Computed properties of Co4Se7S (R3)

Co4Se7S was built from CoS2 (Pa-3) by replacing 87.5% of the S by Se in an ordered pattern.

Method
The geometry is from r2SCAN (VASP, 450 eV cutoff) under symmetry constraints. Values from PBEsol (VASP) and the machine-learned potential SevenNet-0 follow a separate relaxation.

Computing times, on virtual CPUs of a shared Intel Xeon server
Method | k-points | One run
r2SCAN (VASP) | 6×6×6 | 4.1 min on 4 CPUs
PBEsol (VASP) | 6×6×6 | 2.8 min on 1 CPU
SCAN (VASP) | 6×6×6 | 12 min on 2 CPUs
SevenNet-0 | n/a | under 1 s on 1 CPU
One run is the wall time to compute the 12-atom cell from scratch, at fixed geometry with those k-points, plus any analysis of its bands, orbitals and charges, which differs between methods.

The properties listed below are for a state with no moment on Co. The formation energy's elemental references include the S8 molecule. The density of states is a broadened average over interpolated bands, and can be 20% or more from the value at the Fermi level itself.

Structure
The crystal is trigonal, R3 (No. 146, hexagonal axes), with a = 8.111 Å, c = 10.053 Å. Its sites are Se 9b (0.2499, 0.2519, 0.1255), 3a (0, 0, 0.3730), 9b (0.4193, 0.0831, 0.2085); S 3a (0, 0, 0.6257); Co 9b (0.1708, 0.3423, 0.3328), 3a (0, 0, 0.0008).

Properties
Method | Formation energy (eV/atom) | Volume per atom (Å³) | Bulk modulus (GPa) | Density of states within 0.4 eV of E_F (states/eV per atom)
r2SCAN | −0.270 | 15.91 | n/a | 0.74
PBEsol | −0.384 | 15.35 | n/a | 0.72
SevenNet-0 | −0.282 | 16.36 | 111 | n/a

It has no band gap in r2SCAN, and the states at the Fermi level are mainly Co d.

Stability
At 0 K, SevenNet-0 finds no imaginary vibration at the zone centre. Its r2SCAN energy of mixing from CoS2 and CoSe2 in the Pa-3 structure is +24 meV/atom.